Relaxed structures: NbWTi2O8

Biaxial strain was applied to NbWTi2O8 in the (100) plane. Positive strain is tensile. Indices refer to the conventional cell of the ordered crystal (Pm). The atoms and the rest of the lattice relaxed, so that the only stress is the imposed one.

NbWTi2O8 (Pm), +1.2% biaxial strain in the (100) plane, relaxed in PBEsol (VASP):
{"group": "Pm", "cell": {"a": 4.684, "b": 2.926, "c": 9.614, "beta": 90.26}, "sites": [["Nb", "1b", 0.5079, 0.5, 0.2433], ["O", "1a", 0.287, 0, 0.145], ["O", "1a", 0.2937, 0, 0.6534], ["O", "1a", 0.6877, 0, 0.8463], ["O", "1a", 0.7273, 0, 0.3533], ["O", "1b", 0.1875, 0.5, 0.9014], ["O", "1b", 0.2213, 0.5, 0.4011], ["O", "1b", 0.7834, 0.5, 0.604], ["O", "1b", 0.8006, 0.5, 0.0929], ["Ti", "1a", 0.9992, 0, 0.9932], ["Ti", "1b", 0.4981, 0.5, 0.758], ["W", "1a", 0.0063, 0, 0.5079]]}

NbWTi2O8 (Pm), +2.4% biaxial strain in the (100) plane, relaxed in PBEsol (VASP):
{"group": "Pm", "cell": {"a": 4.61, "b": 2.961, "c": 9.728, "beta": 90.25}, "sites": [["Nb", "1b", 0.5078, 0.5, 0.2434], ["O", "1a", 0.2841, 0, 0.148], ["O", "1a", 0.2902, 0, 0.6549], ["O", "1a", 0.6926, 0, 0.8436], ["O", "1a", 0.7288, 0, 0.3515], ["O", "1b", 0.1924, 0.5, 0.9043], ["O", "1b", 0.2223, 0.5, 0.4031], ["O", "1b", 0.7797, 0.5, 0.6009], ["O", "1b", 0.7969, 0.5, 0.0914], ["Ti", "1a", 0.9997, 0, 0.9932], ["Ti", "1b", 0.4992, 0.5, 0.7579], ["W", "1a", 0.0062, 0, 0.5078]]}

NbWTi2O8 (Pm), +3.6% biaxial strain in the (100) plane, relaxed in PBEsol (VASP):
{"group": "Pm", "cell": {"a": 4.536, "b": 2.995, "c": 9.842, "beta": 90.24}, "sites": [["Nb", "1b", 0.5078, 0.5, 0.2435], ["O", "1a", 0.2821, 0, 0.1504], ["O", "1a", 0.2875, 0, 0.6558], ["O", "1a", 0.6964, 0, 0.8414], ["O", "1a", 0.7297, 0, 0.3501], ["O", "1b", 0.1963, 0.5, 0.9066], ["O", "1b", 0.2224, 0.5, 0.4048], ["O", "1b", 0.7769, 0.5, 0.5981], ["O", "1b", 0.794, 0.5, 0.0904], ["Ti", "1a", 0.0004, 0, 0.9932], ["Ti", "1b", 0.5003, 0.5, 0.7579], ["W", "1a", 0.0062, 0, 0.5078]]}

NbWTi2O8 (Pm), +3.6% biaxial strain in the (100) plane, other dimensions held, relaxed in PBEsol (VASP):
{"group": "Pm", "cell": {"a": 4.757, "b": 2.995, "c": 9.842, "beta": 90.27}, "sites": [["Nb", "1b", 0.5108, 0.5, 0.2443], ["O", "1a", 0.2904, 0, 0.6504], ["O", "1a", 0.2939, 0, 0.1472], ["O", "1a", 0.6803, 0, 0.8418], ["O", "1a", 0.7236, 0, 0.3541], ["O", "1b", 0.1821, 0.5, 0.9055], ["O", "1b", 0.2148, 0.5, 0.4011], ["O", "1b", 0.788, 0.5, 0.6011], ["O", "1b", 0.8011, 0.5, 0.0956], ["Ti", "1a", 0.005, 0, 0.9963], ["Ti", "1b", 0.5021, 0.5, 0.7556], ["W", "1a", 0.0078, 0, 0.507]]}
